Relaxed structures: TaNbSi2C4

In TaNbSi2C4, one Si atom in 8 (site 1 of 2) was replaced by B, Ga or Bi. All runs used one cell of 32 atoms, in which the atoms and the lattice relaxed.

B substituting for Si (site 1 of 2) in TaNbSi2C4 (P3m1), 1 in 8, relaxed in PBEsol:
{"group": "P3m1", "cell": {"a": 6.343, "c": 10.931}, "sites": [["B", "1a", 0, 0, 0.3069], ["C", "1a", 0, 0, 0.4608], ["C", "1a", 0, 0, 0.9874], ["C", "1b", "1/3", "2/3", 0.2617], ["C", "1c", "2/3", "1/3", 0.7618], ["C", "3d", 0.0049, 0.5025, 0.4883], ["C", "3d", 0.1666, 0.3333, 0.7616], ["C", "3d", 0.3177, 0.1588, 0.2633], ["C", "3d", 0.5006, 0.0012, 0.9884], ["Nb", "1c", "2/3", "1/3", 0.5657], ["Nb", "3d", 0.1581, 0.3162, 0.5624], ["Si", "1a", 0, 0, 0.8083], ["Si", "3d", 0, 0.5, 0.3113], ["Si", "3d", 0.0012, 0.5006, 0.8111], ["Ta", "1b", "1/3", "2/3", 0.0673], ["Ta", "3d", 0.3311, 0.1656, 0.071]]}

Ga substituting for Si (site 1 of 2) in TaNbSi2C4 (P3m1), 1 in 8, relaxed in PBEsol:
{"group": "P3m1", "cell": {"a": 6.426, "c": 10.986}, "sites": [["C", "1a", 0, 0, 0.4998], ["C", "1a", 0, 0, 0.989], ["C", "1b", "1/3", "2/3", 0.2592], ["C", "1c", "2/3", "1/3", 0.7624], ["C", "3d", 0.0009, 0.5004, 0.988], ["C", "3d", 0.1667, 0.3333, 0.7628], ["C", "3d", 0.3488, 0.1744, 0.2559], ["C", "3d", 0.501, 0.0021, 0.4847], ["Ga", "1a", 0, 0, 0.3079], ["Nb", "1c", "2/3", "1/3", 0.5646], ["Nb", "3d", 0.1688, 0.3376, 0.5659], ["Si", "1a", 0, 0, 0.8126], ["Si", "3d", 0, 0.5, 0.8109], ["Si", "3d", 0.5017, 0.0034, 0.3092], ["Ta", "1b", "1/3", "2/3", 0.0657], ["Ta", "3d", 0.3351, 0.1675, 0.0663]]}

Bi substituting for Si (site 1 of 2) in TaNbSi2C4 (P3m1), 1 in 8, relaxed in PBEsol:
{"group": "P3m1", "cell": {"a": 6.443, "c": 11.238}, "sites": [["Bi", "1a", 0, 0, 0.3251], ["C", "1a", 0, 0, 0.5442], ["C", "1a", 0, 0, 0.9786], ["C", "1b", "1/3", "2/3", 0.2562], ["C", "1c", "2/3", "1/3", 0.7616], ["C", "3d", 0.0006, 0.5003, 0.9863], ["C", "3d", 0.1685, 0.3371, 0.7649], ["C", "3d", 0.3704, 0.1852, 0.2459], ["C", "3d", 0.5028, 0.0057, 0.4804], ["Nb", "1c", "2/3", "1/3", 0.5624], ["Nb", "3d", 0.1762, 0.3523, 0.5733], ["Si", "1a", 0, 0, 0.8089], ["Si", "3d", 0.5003, 0.0006, 0.8109], ["Si", "3d", 0.5009, 0.0019, 0.3086], ["Ta", "1b", "1/3", "2/3", 0.0633], ["Ta", "3d", 0.3307, 0.1653, 0.0601]]}
